Crystal record: Hg3NiO4 (P63mc)

The starting structure is that of Tl3AsO4 (P63), with As replaced by Ni, and Tl replaced by Hg.

Method
VASP relaxed the atoms and the lattice in PBE+U, with PBE PAW potentials (O, Ni_pv, Hg), a 520 eV cutoff, Gaussian smearing of 0.05 eV, U = 6.2 eV on Ni d and 4×4×4 k-points along the computed cell's own vectors. r2SCAN was run once at that geometry, with no U, from the same starting spins. The spins are collinear and spin–orbit coupling is left out, so no moment has an orbital part. An atom's moment is the part within a sphere round it, so the atoms' moments needn't add up to the cell's. In a test, such moments on V to Ni lay typically 0.2 to 0.4 μB from measured ordered moments. In a test, a search of spin orders like the one below ended with antiparallel spins for three in four known antiferromagnets, and with parallel ones for seven in eight ferromagnets.

Computing times, on virtual CPUs of a shared Intel Xeon server
Method | k-points | Work | Runs | Total CPU time
PBE+U (VASP) | 4×4×4 | 1 cell of 16 atoms, relaxed | 12 | 2.1 h
r2SCAN (VASP) | 4×4×4 | 1 cell of 16 atoms, fixed geometry | 1 | 32 min
A total includes any relaxation, mostly from another method's geometry, and further runs for band edges, spin states, other properties or references, whose cells and meshes can differ.

The atoms moved far, or the cell changed much in shape, as it relaxed. So its bonds may not be those of the starting structure. The PBE+U formation energy is against the pure elements, each relaxed by the same method but with no U on Ni. It includes the fitted corrections of Wang et al. (2021) that the Materials Project uses: −0.687 eV for each O and −2.541 eV for each Ni. In a test on known compounds, such values lay typically 0.05 eV per atom from measured enthalpies, and over 0.18 in one case of ten. It doesn't show whether the crystal is stable against other compounds.

Structure
The crystal is hexagonal (P63mc). Its 16-atom cell in POSCAR format:
Hg3NiO4
1.0
7.2616 0 0
-3.6308 6.2887 0
0 0 5.7911
O Ni Hg
8 2 6
Direct
0.1903 0.3807 0.0862
0.8097 0.1903 0.5862
0.3807 0.1903 0.5862
0.6193 0.8097 0.0862
0.6667 0.3333 0.1577
0.8097 0.6193 0.5862
0.3333 0.6667 0.6577
0.1903 0.8097 0.0862
0.6667 0.3333 0.4853
0.3333 0.6667 0.9853
0.1643 0.3287 0.4988
0.6713 0.8357 0.4988
0.8357 0.1643 0.9988
0.8357 0.6713 0.9988
0.3287 0.1643 0.9988
0.1643 0.8357 0.4988

Spin moments in μB, in the same order of atoms:
PBE+U: −0.13 0.13 0.13 −0.13 0.10 0.13 −0.10 −0.13 1.92 −1.92 −0.01 −0.01 0.01 0.01 0.01 −0.01
r2SCAN: −0.17 0.17 0.17 −0.17 0.16 0.17 −0.16 −0.17 1.78 −1.78 −0.01 −0.01 0.01 0.01 0.01 −0.01

Results
Net spin moment of the 16-atom cell: PBE+U gives 0.00 μB, r2SCAN gives 0.00 μB
Formation energy: PBE+U gives −0.560 eV/atom
Volume: PBE+U gives 16.53 Å³ per atom

In PBE+U the state given has antiparallel spins that cancel, and a gap at the computed k-points. Its spins started with sizes of 3 μB on Ni. The crystal was first relaxed from a start with parallel spins, and one other pattern of signs was then tried at that geometry. That lay 37 meV per atom of Ni below the first state, so it was relaxed in its turn and is the one given. The first had parallel spins, with a net moment of 4.82 μB for this cell. An order that wasn't tried may lie lower. The relaxation kept the symmetry of the atoms and their starting spins. Any distortions of under 0.02 Å were then averaged out. The crystal started in the space group P63 and ended in P63mc. That change may belong to this one state at 0 K, and need not be seen in a sample.